Relaxed structures from a DFT study of Mg on Ge's site in GeSe (Pnma)

They can include metastable forms and reference structures, such as a clean host or a free molecule. Learned potentials proposed many of the starting structures, and made any amorphous part.

A periodic cell (Ge23MgSe24), relaxed in r2SCAN+rVV10:
48
Lattice="0 -3.7969 -9.0978 0 -11.3908 0 -10.9665 0 -4.5489" pbc="T T T"
Ge -9.659 -6.658 -13.088
Mg -10.012 -14.189 -12.85
Se -9.387 -12.183 -11.364
Se -9.256 -8.514 -11.418
Se -9.402 -4.827 -11.378
Ge -6.911 -12.28 -10.882
Ge -6.909 -4.689 -10.905
Ge -6.76 -8.484 -10.82
Ge -1.372 -12.419 -9.657
Ge -1.323 -8.568 -9.545
Se -7.18 -2.806 -9.212
Se -7.118 -10.388 -9.146
Se -7.071 -6.585 -9.148
Se -3.797 -12.403 -9.009
Se -3.805 -8.588 -9
Se -3.739 -4.787 -9.044
Ge -9.589 -10.397 -8.625
Ge -9.554 -6.626 -8.642
Ge -9.628 -2.845 -8.604
Ge -4.161 -10.498 -7.322
Ge -4.144 -6.687 -7.342
Ge -4.113 -2.927 -7.344
Se -9.313 -12.322 -6.954
Se -9.314 -8.499 -6.905
Se -9.28 -4.738 -6.934
Se -1.655 -6.675 -6.768
Se -1.676 -10.456 -6.734
Se -1.599 -2.869 -6.732
Ge -6.832 -4.682 -6.268
Ge -6.875 -12.233 -6.24
Ge -6.874 -8.545 -6.237
Ge -1.316 -12.329 -5.052
Ge -1.351 -8.553 -5.054
Ge -1.212 -4.801 -5.085
Se -7.498 -10.407 -4.63
Se -7.16 -6.592 -4.593
Se -7.205 -2.786 -4.602
Se -3.816 -12.422 -4.532
Se -3.844 -8.565 -4.526
Se -3.713 -4.787 -4.46
Ge -9.62 -6.585 -3.997
Ge -4.253 -10.504 -2.892
Ge -4.157 -6.69 -2.816
Ge -4.106 -2.906 -2.801
Se -1.772 -10.45 -2.291
Se -1.611 -2.858 -2.153
Se -1.665 -6.696 -2.139
Ge -1.324 -0.901 -0.593

A periodic cell (Ge23MgSe24, charge -2), relaxed in r2SCAN+rVV10 with forces of up to 0.12 eV/Å left:
48
Lattice="0 -3.7969 -9.0978 0 -11.3908 0 -10.9665 0 -4.5489" pbc="T T T"
Ge -9.709 -10.359 -13.026
Ge -9.767 -6.617 -13.026
Mg -10.059 -14.171 -12.827
Se -9.222 -8.487 -11.371
Se -9.328 -12.179 -11.33
Se -9.344 -4.795 -11.332
Ge -6.85 -12.266 -10.852
Ge -6.849 -4.68 -10.876
Ge -6.697 -8.47 -10.792
Se -7.138 -2.786 -9.172
Se -3.521 -12.474 -9.084
Se -7.054 -10.381 -9.106
Se -3.756 -8.617 -9.093
Se -7.039 -6.564 -9.118
Se -3.454 -4.741 -9.019
Ge -9.575 -10.371 -8.715
Ge -9.56 -6.597 -8.728
Ge -9.635 -2.797 -8.659
Ge -4.014 -10.578 -7.453
Ge -3.982 -6.658 -7.415
Ge -4.01 -2.907 -7.372
Se -9.36 -12.279 -6.993
Se -9.321 -8.485 -6.987
Se -9.369 -4.704 -6.99
Se -1.614 -10.498 -6.716
Se -1.613 -6.696 -6.648
Se -1.612 -2.94 -6.538
Ge -6.909 -4.657 -6.311
Ge -6.918 -12.213 -6.243
Ge -6.891 -8.52 -6.239
Ge -1.393 -12.394 -4.974
Ge -1.439 -8.587 -5.003
Se -4.033 -4.863 -4.667
Se -3.909 -12.385 -4.559
Se -7.52 -10.382 -4.627
Se -7.257 -6.566 -4.633
Ge -1.492 -4.826 -4.646
Se -7.289 -2.782 -4.627
Se -3.951 -8.665 -4.544
Ge -4.264 -6.722 -2.901
Ge -4.254 -2.969 -2.94
Ge -4.167 -10.544 -2.803
Se -1.606 -10.489 -2.4
Se -1.794 -6.705 -2.408
Se -1.812 -2.952 -2.436
Ge -1.365 -4.801 -0.797
Ge -1.003 -8.882 -0.607
Ge -0.897 -0.629 -0.568

A periodic cell (Ge23MgSe24), relaxed in r2SCAN+rVV10:
48
Lattice="0 -3.7969 -9.0978 0 -11.3908 0 -10.9665 0 -4.5489" pbc="T T T"
Mg -9.836 -14.172 -12.965
Se -9.261 -8.491 -11.46
Se -9.377 -12.179 -11.424
Se -9.407 -4.803 -11.433
Ge -6.905 -12.261 -10.896
Ge -6.772 -8.472 -10.85
Ge -6.911 -4.678 -10.918
Ge -1.332 -8.554 -9.583
Se -7.127 -10.372 -9.166
Se -7.09 -6.568 -9.183
Se -7.198 -2.79 -9.231
Se -3.754 -4.78 -9.069
Se -3.801 -12.389 -9.035
Se -3.811 -8.569 -9.036
Ge -9.598 -10.381 -8.635
Ge -9.569 -6.619 -8.642
Ge -9.647 -2.823 -8.609
Ge -4.161 -10.481 -7.358
Ge -4.148 -6.675 -7.368
Ge -4.105 -2.915 -7.36
Se -9.29 -12.292 -6.956
Se -9.279 -4.726 -6.952
Se -9.297 -8.498 -6.906
Se -1.681 -10.442 -6.76
Se -1.659 -6.663 -6.79
Se -1.601 -2.849 -6.769
Ge -6.832 -12.249 -6.295
Ge -6.822 -8.502 -6.286
Ge -6.821 -4.663 -6.294
Ge -1.322 -12.321 -5.081
Ge -1.354 -8.543 -5.078
Ge -1.224 -4.774 -5.119
Se -7.346 -10.39 -4.685
Se -3.819 -12.404 -4.563
Se -7.146 -6.575 -4.62
Se -7.196 -2.775 -4.627
Se -3.842 -8.557 -4.543
Se -3.724 -4.775 -4.497
Ge -9.613 -6.564 -4.04
Ge -9.666 -2.842 -4.037
Ge -4.255 -10.494 -2.909
Ge -4.163 -6.674 -2.844
Ge -4.117 -2.894 -2.842
Se -1.771 -10.439 -2.302
Se -1.674 -6.68 -2.172
Se -1.63 -2.846 -2.184
Ge -1.373 -8.601 -0.577
Ge -1.333 -0.899 -0.605

A periodic cell (Ge47MgSe48), relaxed in r2SCAN+rVV10:
96
Lattice="-10.9665 0 9.0978 10.9665 0 9.0978 0 11.3908 9.0978" pbc="T T T"
Se -1.581 0.941 2.335
Ge -1.362 2.878 4.029
Se 3.805 0.963 4.448
Ge 1.326 0.964 5.052
Ge 1.328 4.79 5.067
Ge -4.165 0.938 6.275
Se 1.587 2.864 6.752
Se 1.596 6.678 6.79
Se -1.666 0.941 6.857
Se -1.657 4.748 6.866
Ge 4.082 2.865 7.308
Ge -1.402 2.838 8.561
Ge -1.381 6.64 8.575
Se 3.853 0.962 9.018
Se 3.839 4.749 9.024
Se -7.373 0.966 9.057
Se -3.912 2.839 9.121
Se 7.134 2.829 9.126
Se -3.89 6.649 9.118
Ge 1.354 0.964 9.598
Ge 1.341 4.738 9.607
Ge 1.317 8.514 9.648
Mg -9.926 0.976 9.89
Ge -4.181 0.94 10.823
Ge 6.871 0.94 10.831
Ge -4.18 4.743 10.818
Ge 6.805 4.736 10.825
Ge -4.163 8.533 10.826
Se 1.605 2.849 11.31
Se 1.595 6.607 11.322
Se -1.669 0.941 11.383
Se -9.45 2.997 11.402
Se -1.669 4.735 11.379
Se -1.667 8.523 11.406
Se 1.513 10.332 11.393
Ge 4.014 10.436 11.847
Ge -6.951 2.888 11.852
Ge 4.104 2.859 11.895
Ge 4.095 6.64 11.908
Ge -6.87 6.679 11.914
Ge -1.398 2.838 13.08
Ge -1.375 6.619 13.09
Ge -1.355 10.395 13.129
Se 3.841 0.96 13.593
Se -3.908 2.855 13.637
Se 3.821 4.737 13.604
Se -7.135 4.779 13.607
Se 3.832 8.538 13.6
Se -7.144 8.579 13.608
Se 7.093 2.844 13.676
Se -3.874 6.627 13.694
Se 7.089 6.647 13.689
Se -3.869 10.429 13.675
Ge 1.344 0.963 14.158
Ge 1.312 4.752 14.17
Ge 1.331 8.529 14.163
Ge -4.239 0.938 15.302
Ge -4.154 4.718 15.378
Ge 6.807 4.74 15.383
Ge -4.157 8.531 15.384
Ge 6.808 8.552 15.37
Se 1.588 10.453 15.849
Se -1.727 0.936 15.861
Se 1.601 2.853 15.864
Se 1.598 6.637 15.882
Se -1.627 4.708 15.97
Se -1.654 8.524 15.965
Se 9.332 8.557 15.962
Ge 4.091 6.638 16.442
Ge -6.876 6.684 16.445
Ge 4.084 10.452 16.406
Ge 4.09 2.817 16.509
Ge -6.883 10.507 16.51
Ge -1.375 2.783 17.581
Ge 9.58 10.474 17.585
Ge -1.381 6.633 17.676
Ge -1.403 10.434 17.66
Se 3.839 8.564 18.121
Se 3.82 4.76 18.168
Se -3.891 6.624 18.214
Se -7.148 8.56 18.17
Se -3.913 10.437 18.216
Se 7.122 10.442 18.226
Ge 1.319 4.806 18.744
Ge 1.342 8.58 18.704
Ge -4.182 8.528 19.911
Se 1.599 6.711 20.418
Se 1.602 10.468 20.407
Se -1.667 4.751 20.502
Se -1.672 8.537 20.475
Ge 4.099 10.457 20.991
Ge -1.378 6.655 22.186
Ge -1.395 10.435 22.176
Se -3.907 10.421 22.731
Ge 1.314 8.565 23.277
Se 1.594 10.469 24.969

A periodic cell (Ge47MgSe48, charge -2), relaxed in r2SCAN+rVV10:
96
Lattice="-10.9665 0 9.0978 10.9665 0 9.0978 0 11.3908 9.0978" pbc="T T T"
Se -1.625 0.923 2.466
Ge -1.372 2.853 4.101
Se 3.858 0.943 4.453
Ge 1.375 0.942 5.038
Ge 1.368 4.763 5.048
Ge -4.131 0.919 6.324
Se 1.656 2.845 6.738
Se 1.647 6.644 6.794
Se -1.624 0.918 6.881
Se -1.64 4.703 6.85
Ge 4.162 2.848 7.299
Ge -1.323 6.683 8.446
Ge -1.375 2.831 8.569
Se 3.903 0.937 8.999
Se 3.901 4.726 9.019
Se -7.301 0.936 9.095
Se 7.324 2.719 9.064
Se -3.875 2.84 9.125
Se -3.82 6.682 9.092
Ge 1.398 0.935 9.565
Ge 1.389 4.718 9.581
Ge 1.341 8.504 9.668
Mg -9.964 0.945 9.842
Ge -4.137 0.918 10.819
Ge 6.859 0.913 10.762
Ge 6.921 4.607 10.754
Ge -4.104 4.787 10.806
Ge -4.038 8.628 10.751
Se 1.649 2.82 11.272
Se 1.637 6.566 11.319
Se -1.631 0.91 11.362
Se -9.395 2.954 11.414
Se -1.616 4.749 11.386
Se -1.596 8.559 11.422
Se 1.571 10.322 11.417
Ge -6.907 2.867 11.846
Ge 4.145 2.819 11.896
Ge 4.14 6.596 11.901
Ge -6.83 6.67 11.908
Ge 4.056 10.407 11.853
Ge -1.365 2.832 13.062
Ge -1.377 6.623 13.149
Ge -1.364 10.386 13.2
Se 3.859 0.93 13.601
Se -3.861 2.834 13.614
Se 3.837 4.698 13.596
Se -7.094 4.766 13.6
Se 7.064 6.552 13.594
Se -3.896 6.673 13.599
Se 3.877 8.494 13.597
Se -7.138 8.567 13.599
Se 7.085 2.812 13.72
Se -3.879 10.423 13.711
Ge 1.375 8.509 14.147
Ge 1.349 0.94 14.174
Ge 1.311 4.719 14.198
Ge -4.101 0.912 15.32
Ge -4.043 4.752 15.326
Ge 6.925 8.471 15.319
Ge 6.814 4.729 15.376
Ge -4.15 8.506 15.372
Se -1.558 0.926 15.738
Se -1.58 4.778 15.774
Se 9.38 8.435 15.759
Se 1.653 10.43 15.834
Se 1.628 2.82 15.891
Se 1.652 6.615 15.882
Se -1.638 8.525 15.942
Ge 4.159 6.599 16.436
Ge -6.812 6.673 16.447
Ge 4.161 10.422 16.393
Ge 4.138 2.776 16.535
Ge -6.831 10.489 16.543
Ge -1.323 6.552 17.543
Ge -1.051 2.536 17.587
Ge 9.978 10.726 17.583
Ge -1.375 10.392 17.663
Se 3.911 8.538 18.111
Se 3.866 4.729 18.172
Se -3.82 6.556 18.189
Se -7.101 8.54 18.184
Se -3.873 10.39 18.221
Se 7.354 10.512 18.167
Ge 1.399 8.553 18.666
Ge 1.347 4.768 18.759
Ge -4.112 8.442 19.903
Se 1.64 6.705 20.404
Se 1.65 10.439 20.369
Se -1.601 4.673 20.508
Se -1.619 8.48 20.478
Ge 4.147 10.437 20.991
Ge -1.384 6.612 22.245
Ge -1.371 10.382 22.165
Se -3.868 10.396 22.708
Ge 1.299 8.54 23.309
Se 1.619 10.447 24.993

A periodic cell (Ge23MgSe24), relaxed in r2SCAN+rVV10:
48
Lattice="0 -3.7969 -9.0978 0 -11.3908 0 -10.9665 0 -4.5489" pbc="T T T"
Mg -9.634 -14.196 -13.089
Se -9.413 -4.785 -11.454
Se -9.369 -12.237 -11.45
Se -9.265 -8.515 -11.443
Ge -6.902 -12.281 -10.874
Ge -6.922 -4.705 -10.879
Ge -6.783 -8.488 -10.834
Ge -1.36 -12.4 -9.629
Ge -1.324 -8.557 -9.561
Ge -1.349 -4.722 -9.645
Se -7.116 -6.591 -9.158
Se -7.216 -2.803 -9.2
Se -7.142 -10.388 -9.15
Se -3.799 -12.396 -9.022
Se -3.808 -8.584 -9.023
Se -3.781 -4.79 -9.048
Ge -9.602 -10.417 -8.588
Ge -9.596 -6.632 -8.595
Ge -9.662 -2.826 -8.556
Ge -4.16 -6.694 -7.355
Ge -4.153 -10.493 -7.347
Ge -4.133 -2.915 -7.342
Se -9.261 -12.296 -6.883
Se -9.293 -8.538 -6.862
Se -9.287 -4.738 -6.909
Se -1.674 -6.668 -6.759
Se -1.679 -10.454 -6.739
Se -1.642 -2.864 -6.743
Ge -6.769 -12.295 -6.301
Ge -6.788 -8.495 -6.301
Ge -6.815 -4.687 -6.281
Ge -1.322 -12.344 -5.064
Ge -1.336 -8.552 -5.059
Ge -1.269 -4.772 -5.088
Se -7.161 -10.405 -4.695
Se -7.134 -6.596 -4.612
Se -7.173 -2.797 -4.608
Se -3.809 -12.412 -4.517
Se -3.812 -8.567 -4.5
Se -3.747 -4.791 -4.463
Ge -9.602 -6.592 -4.028
Ge -9.647 -2.857 -4.023
Ge -4.223 -10.502 -2.862
Ge -4.138 -6.694 -2.799
Ge -4.122 -2.904 -2.804
Se -1.739 -10.457 -2.25
Se -1.634 -2.857 -2.157
Se -1.654 -6.685 -2.144

A periodic cell (Ge47MgSe48), relaxed in r2SCAN+rVV10:
96
Lattice="-10.9665 0 9.0978 10.9665 0 9.0978 0 11.3908 9.0978" pbc="T T T"
Se -1.602 0.951 2.311
Ge -1.352 2.866 4.006
Se 3.814 0.958 4.439
Ge 1.329 0.955 5.043
Ge 1.335 4.77 5.071
Ge -4.136 0.948 6.268
Se -1.636 0.95 6.845
Se 1.591 2.846 6.756
Se -1.627 4.756 6.846
Se 1.599 6.653 6.807
Ge 4.091 2.851 7.323
Ge -1.366 2.851 8.548
Ge -1.364 6.645 8.565
Se -7.078 0.959 9.037
Se 3.856 0.952 9.03
Se 3.85 4.734 9.046
Se 7.108 2.838 9.132
Se -3.874 2.851 9.114
Se -3.879 6.652 9.107
Ge 1.357 0.952 9.615
Ge 1.347 4.722 9.628
Ge 1.341 8.498 9.634
Mg -9.589 0.965 9.662
Ge -4.155 0.947 10.814
Ge -4.15 4.751 10.814
Ge 6.815 4.75 10.827
Ge -4.149 8.534 10.826
Ge 6.86 0.947 10.851
Se 1.608 2.833 11.334
Se -9.448 2.933 11.321
Se 1.599 6.602 11.339
Se 1.52 10.375 11.311
Se -1.64 0.948 11.386
Se -1.641 4.744 11.386
Se -1.647 8.533 11.392
Ge -6.949 2.882 11.839
Ge 4.021 10.426 11.837
Ge 4.107 2.851 11.922
Ge 4.099 6.626 11.923
Ge -6.872 6.676 11.928
Ge -1.387 2.841 13.092
Ge -1.367 6.636 13.088
Ge -1.348 10.424 13.102
Se 3.858 0.95 13.627
Se -3.899 2.856 13.64
Se 3.825 4.732 13.636
Se -7.131 4.76 13.604
Se 3.837 8.544 13.596
Se -7.148 8.565 13.643
Se 7.1 2.849 13.666
Se -3.871 6.634 13.683
Se 7.09 6.649 13.674
Se -3.863 10.434 13.667
Ge 1.363 0.95 14.223
Ge 1.314 4.727 14.236
Ge 1.334 8.532 14.158
Ge -4.208 0.947 15.319
Ge -4.136 4.729 15.375
Ge 6.833 4.745 15.377
Ge -4.133 8.538 15.381
Ge 6.821 8.554 15.365
Se -1.699 0.947 15.897
Se 1.599 6.648 15.894
Se 1.588 10.449 15.852
Se 1.64 2.808 15.961
Se -1.617 4.721 15.963
Se -1.628 8.533 15.953
Se 9.342 8.561 15.956
Ge 4.106 6.648 16.445
Ge 4.088 10.448 16.413
Ge 4.175 2.855 16.484
Ge -6.858 6.649 16.452
Ge -6.788 10.45 16.486
Ge -1.389 2.814 17.62
Ge -1.367 10.441 17.649
Ge 9.565 10.463 17.623
Ge -1.372 6.642 17.671
Se 3.852 8.562 18.135
Se 3.855 4.772 18.172
Se -3.885 6.635 18.208
Se -7.109 8.53 18.176
Se -3.874 10.438 18.206
Se 7.095 10.445 18.228
Ge 1.337 4.806 18.732
Ge 1.35 8.575 18.722
Ge -4.156 8.543 19.909
Se 1.597 6.696 20.436
Se 1.607 10.46 20.432
Se -1.649 4.759 20.493
Se -1.646 8.545 20.479
Ge 4.106 10.44 21.022
Ge -1.372 6.658 22.187
Ge -1.388 10.444 22.188
Se -3.902 10.432 22.734
Ge 1.307 8.571 23.343
Se 1.643 10.489 25.067

A periodic cell (Ge47MgSe48), relaxed in r2SCAN+rVV10:
96
Lattice="-10.9665 0 9.0978 10.9665 0 9.0978 0 11.3908 9.0978" pbc="T T T"
Se -1.582 0.946 2.328
Ge -1.35 2.872 4.023
Se 3.816 0.967 4.45
Ge 1.333 0.966 5.05
Ge 1.337 4.786 5.067
Ge -4.151 0.939 6.277
Se 1.598 2.863 6.756
Se 1.607 6.674 6.793
Se -1.65 0.946 6.856
Se -1.639 4.751 6.86
Ge 4.095 2.868 7.317
Ge -1.385 2.844 8.559
Ge -1.364 6.64 8.571
Se -7.255 0.971 9.04
Se 3.86 0.966 9.025
Se 3.844 4.755 9.031
Se -3.89 2.841 9.125
Se 7.139 2.829 9.136
Se -3.873 6.641 9.12
Ge 1.361 0.963 9.602
Ge 1.345 4.739 9.613
Ge 1.328 8.513 9.638
Mg -9.779 0.982 9.798
Ge -4.165 0.94 10.827
Ge 6.877 0.939 10.845
Ge -4.164 4.741 10.826
Ge 6.817 4.741 10.828
Ge -4.148 8.528 10.829
Se 1.613 2.849 11.316
Se 1.604 6.613 11.327
Se -1.653 0.945 11.389
Se -9.439 2.979 11.371
Se -1.653 4.74 11.387
Se -1.648 8.531 11.402
Se 1.523 10.354 11.357
Ge 4.025 10.44 11.847
Ge -6.939 2.895 11.857
Ge 4.112 2.87 11.898
Ge 4.103 6.647 11.91
Ge -6.862 6.685 11.913
Ge -1.386 2.84 13.09
Ge -1.363 6.629 13.094
Ge -1.343 10.409 13.122
Se 3.854 0.967 13.6
Se -3.894 2.852 13.647
Se 3.83 4.746 13.612
Se -7.126 4.784 13.61
Se 3.84 8.549 13.601
Se -7.138 8.579 13.616
Se 7.104 2.842 13.675
Se -3.862 6.624 13.696
Se 7.098 6.645 13.684
Se -3.857 10.432 13.675
Ge 1.358 0.963 14.168
Ge 1.321 4.749 14.188
Ge 1.338 8.538 14.163
Ge -4.217 0.938 15.32
Ge -4.142 4.718 15.386
Ge 6.824 4.739 15.382
Ge -4.14 8.532 15.386
Ge 6.819 8.547 15.374
Se -1.706 0.938 15.878
Se 1.625 2.839 15.89
Se 1.606 6.647 15.885
Se 1.598 10.459 15.854
Se -1.616 4.718 15.968
Se -1.638 8.528 15.967
Se 9.342 8.556 15.958
Ge 4.105 6.648 16.441
Ge -6.862 6.685 16.448
Ge 4.096 10.46 16.41
Ge 4.131 2.841 16.487
Ge -6.839 10.49 16.49
Ge -1.369 2.797 17.596
Ge 9.587 10.464 17.603
Ge -1.368 6.638 17.682
Ge -1.385 10.44 17.662
Se 3.849 8.57 18.126
Se 3.84 4.767 18.166
Se -3.878 6.631 18.216
Se -7.132 8.561 18.171
Se -3.89 10.436 18.219
Se 7.125 10.44 18.233
Ge 1.336 4.811 18.734
Ge 1.351 8.582 18.709
Ge -4.167 8.533 19.918
Se 1.607 6.709 20.422
Se 1.615 10.469 20.415
Se -1.652 4.753 20.499
Se -1.656 8.542 20.479
Ge 4.112 10.459 20.997
Ge -1.368 6.656 22.19
Ge -1.386 10.439 22.186
Se -3.896 10.423 22.74
Ge 1.319 8.571 23.291
Se 1.623 10.482 24.995

A periodic cell (Ge23MgSe24), relaxed in r2SCAN+rVV10:
48
Lattice="0 -3.7969 -9.0978 0 -11.3908 0 -10.9665 0 -4.5489" pbc="T T T"
Se -9.377 -12.225 -11.508
Se -9.283 -8.481 -11.452
Se -9.433 -4.708 -11.511
Ge -6.931 -12.261 -10.882
Ge -6.955 -4.659 -10.88
Ge -6.809 -8.446 -10.845
Ge -1.371 -12.421 -9.632
Ge -1.322 -8.562 -9.563
Ge -1.374 -4.725 -9.639
Se -7.156 -10.358 -9.167
Se -7.146 -6.545 -9.168
Se -7.26 -2.767 -9.193
Se -3.809 -12.399 -9.02
Se -3.801 -8.584 -9.019
Se -3.804 -4.792 -9.038
Ge -9.599 -10.388 -8.559
Ge -9.606 -6.609 -8.545
Ge -9.694 -2.774 -8.494
Ge -4.146 -10.492 -7.349
Ge -4.13 -6.695 -7.34
Ge -4.143 -2.916 -7.332
Se -9.274 -4.706 -6.877
Se -9.233 -12.227 -6.816
Se -9.258 -8.535 -6.817
Se -1.643 -6.672 -6.764
Se -1.676 -10.456 -6.743
Se -1.655 -2.862 -6.748
Ge -6.712 -12.28 -6.289
Ge -6.72 -8.45 -6.291
Ge -6.79 -4.649 -6.258
Ge -1.336 -12.348 -5.067
Ge -1.321 -8.562 -5.059
Ge -1.232 -4.763 -5.106
Se -7.038 -10.368 -4.687
Se -7.099 -6.563 -4.588
Se -7.163 -2.762 -4.585
Se -3.817 -12.421 -4.526
Se -3.8 -8.561 -4.51
Se -3.718 -4.795 -4.466
Mg -9.539 -10.348 -4.138
Ge -9.586 -6.553 -4.058
Ge -9.659 -2.818 -4.034
Ge -4.26 -10.501 -2.886
Ge -4.124 -6.692 -2.802
Ge -4.125 -2.916 -2.808
Se -1.762 -10.468 -2.252
Se -1.64 -2.858 -2.162
Se -1.644 -6.693 -2.143

A periodic cell (Ge47MgSe48), relaxed in r2SCAN+rVV10:
96
Lattice="-10.9665 0 9.0978 10.9665 0 9.0978 0 11.3908 9.0978" pbc="T T T"
Se -1.639 0.939 2.311
Ge -1.365 2.849 4.002
Se 3.798 0.97 4.421
Ge 1.316 0.969 5.031
Ge 1.32 4.779 5.052
Ge -4.145 0.936 6.271
Se 1.587 2.862 6.743
Se -1.647 0.942 6.845
Se -1.641 4.75 6.846
Se 1.596 6.658 6.787
Ge 4.082 2.862 7.318
Ge -1.366 2.846 8.544
Ge -1.376 6.639 8.562
Se -7.016 0.977 9.002
Se 3.832 0.966 9.027
Se 3.826 4.746 9.034
Se -3.865 2.845 9.113
Se 7.093 2.826 9.141
Se -3.883 6.636 9.12
Mg -9.523 0.995 9.558
Ge 1.334 0.964 9.612
Ge 1.325 4.742 9.618
Ge 1.324 8.519 9.609
Ge -4.169 0.935 10.807
Ge -4.164 4.733 10.821
Ge 6.805 4.739 10.835
Ge -4.162 8.515 10.836
Ge 6.825 0.931 10.854
Se -9.445 2.931 11.27
Se 1.597 2.852 11.322
Se 1.585 6.627 11.325
Se 1.514 10.419 11.252
Se -1.654 0.943 11.387
Se -1.657 4.732 11.393
Se -1.659 8.524 11.4
Ge -6.954 2.892 11.826
Ge 4.009 10.456 11.808
Ge 4.096 2.871 11.906
Ge 4.08 6.649 11.902
Ge -6.878 6.691 11.92
Ge -1.394 2.83 13.096
Ge -1.384 6.625 13.096
Ge -1.365 10.42 13.103
Se 3.841 0.968 13.612
Se 3.808 4.75 13.62
Se -7.148 4.766 13.585
Se -7.163 8.581 13.633
Se 3.817 8.574 13.564
Se -3.901 2.84 13.653
Se 7.094 2.843 13.672
Se -3.88 6.616 13.692
Se 7.081 6.641 13.673
Se -3.873 10.422 13.676
Ge 1.321 8.552 14.139
Ge 1.351 0.965 14.213
Ge 1.303 4.747 14.226
Ge -4.214 0.93 15.331
Ge -4.152 4.709 15.384
Ge 6.82 4.738 15.378
Ge -4.145 8.523 15.387
Ge 6.807 8.54 15.367
Se 1.586 10.463 15.837
Se -1.71 0.932 15.912
Se 1.597 6.671 15.872
Se 1.647 2.816 15.954
Se -1.633 4.71 15.968
Se -1.64 8.519 15.95
Se 9.322 8.552 15.957
Ge -6.864 6.662 16.443
Ge 4.104 6.678 16.43
Ge 4.083 10.471 16.409
Ge 4.189 2.885 16.45
Ge -6.78 10.457 16.458
Ge -1.407 2.804 17.633
Ge -1.369 10.429 17.644
Ge 9.548 10.444 17.638
Ge -1.376 6.631 17.671
Se 3.853 4.793 18.146
Se 3.833 8.582 18.125
Se -3.887 6.625 18.215
Se -7.123 8.546 18.157
Se -3.87 10.425 18.207
Se 7.079 10.429 18.238
Ge 1.339 4.818 18.706
Ge 1.334 8.584 18.712
Ge -4.169 8.529 19.909
Se 1.595 6.703 20.42
Se 1.598 10.467 20.421
Se -1.662 4.746 20.494
Se -1.661 8.538 20.485
Ge 4.093 10.459 21.01
Ge -1.385 6.647 22.189
Ge -1.398 10.441 22.189
Se -3.905 10.423 22.743
Ge 1.296 8.579 23.331
Se 1.645 10.509 25.06

A periodic cell (Ge23MgSe24), relaxed in HSE06:
48
Lattice="0 -3.7969 -9.0978 0 -11.3908 0 -10.9665 0 -4.5489" pbc="T T T"
Ge -9.659 -6.644 -13.086
Mg -10.009 -14.189 -12.842
Se -9.398 -12.172 -11.355
Se -9.262 -8.503 -11.423
Se -9.408 -4.834 -11.36
Ge -6.928 -12.271 -10.874
Ge -6.92 -4.691 -10.897
Ge -6.78 -8.486 -10.808
Ge -1.321 -8.567 -9.539
Se -7.188 -2.804 -9.213
Se -7.118 -10.388 -9.134
Se -7.073 -6.584 -9.146
Se -3.739 -4.801 -9.054
Se -3.785 -12.398 -9.001
Se -3.807 -8.589 -9.019
Ge -9.589 -10.39 -8.623
Ge -9.55 -6.621 -8.626
Ge -9.629 -2.832 -8.606
Ge -4.13 -6.696 -7.352
Ge -4.092 -2.938 -7.359
Ge -4.154 -10.491 -7.332
Se -9.31 -12.315 -6.958
Se -9.317 -8.503 -6.903
Se -9.282 -4.719 -6.934
Se -1.654 -6.684 -6.756
Se -1.676 -10.472 -6.742
Se -1.597 -2.857 -6.727
Ge -6.84 -4.685 -6.263
Ge -6.887 -12.237 -6.231
Ge -6.882 -8.533 -6.233
Ge -1.352 -8.572 -5.056
Ge -1.22 -4.8 -5.091
Ge -1.309 -12.328 -5.044
Se -7.496 -10.402 -4.641
Se -7.163 -6.588 -4.588
Se -7.209 -2.795 -4.596
Se -3.808 -12.419 -4.54
Se -3.841 -8.567 -4.532
Se -3.701 -4.797 -4.452
Ge -9.616 -6.582 -3.991
Ge -4.236 -10.504 -2.896
Ge -4.152 -6.706 -2.814
Ge -4.099 -2.901 -2.809
Se -1.76 -10.469 -2.301
Se -1.613 -2.866 -2.154
Se -1.663 -6.677 -2.145
Ge -1.384 -8.627 -0.593
Ge -1.328 -0.908 -0.598

A periodic cell (Ge23MgSe24, charge -2), relaxed in HSE06:
48
Lattice="0 -3.7969 -9.0978 0 -11.3908 0 -10.9665 0 -4.5489" pbc="T T T"
Ge -9.701 -10.364 -13.024
Ge -9.743 -6.626 -13.014
Mg -10.047 -14.187 -12.797
Se -9.227 -8.493 -11.368
Se -9.349 -12.168 -11.31
Se -9.356 -4.817 -11.31
Ge -6.88 -12.26 -10.853
Ge -6.881 -4.685 -10.876
Ge -6.727 -8.481 -10.786
Se -7.163 -2.789 -9.186
Se -3.514 -12.5 -9.087
Se -7.072 -10.383 -9.107
Se -3.753 -8.619 -9.109
Se -7.055 -6.575 -9.125
Se -3.462 -4.725 -9.019
Ge -9.583 -10.367 -8.699
Ge -9.565 -6.603 -8.717
Ge -9.644 -2.789 -8.659
Ge -3.997 -10.591 -7.474
Ge -3.966 -6.659 -7.427
Ge -4 -2.905 -7.363
Se -9.354 -12.272 -6.994
Se -9.321 -8.482 -6.974
Se -9.353 -4.699 -6.995
Se -1.611 -10.502 -6.716
Se -1.607 -6.7 -6.647
Se -1.611 -2.949 -6.531
Ge -6.907 -4.653 -6.291
Ge -6.922 -12.2 -6.236
Ge -6.897 -8.522 -6.231
Ge -1.389 -12.394 -4.975
Ge -1.436 -8.59 -5.008
Se -4.036 -4.858 -4.669
Se -3.898 -12.37 -4.564
Se -7.508 -10.379 -4.621
Se -7.251 -6.569 -4.622
Ge -1.504 -4.829 -4.646
Se -7.278 -2.764 -4.618
Se -3.943 -8.658 -4.549
Ge -4.225 -2.962 -2.952
Ge -4.237 -6.717 -2.911
Ge -4.145 -10.534 -2.813
Se -1.792 -2.952 -2.454
Se -1.592 -10.484 -2.419
Se -1.786 -6.695 -2.427
Ge -1.364 -4.803 -0.815
Ge -1.023 -8.893 -0.614
Ge -0.946 -0.614 -0.569
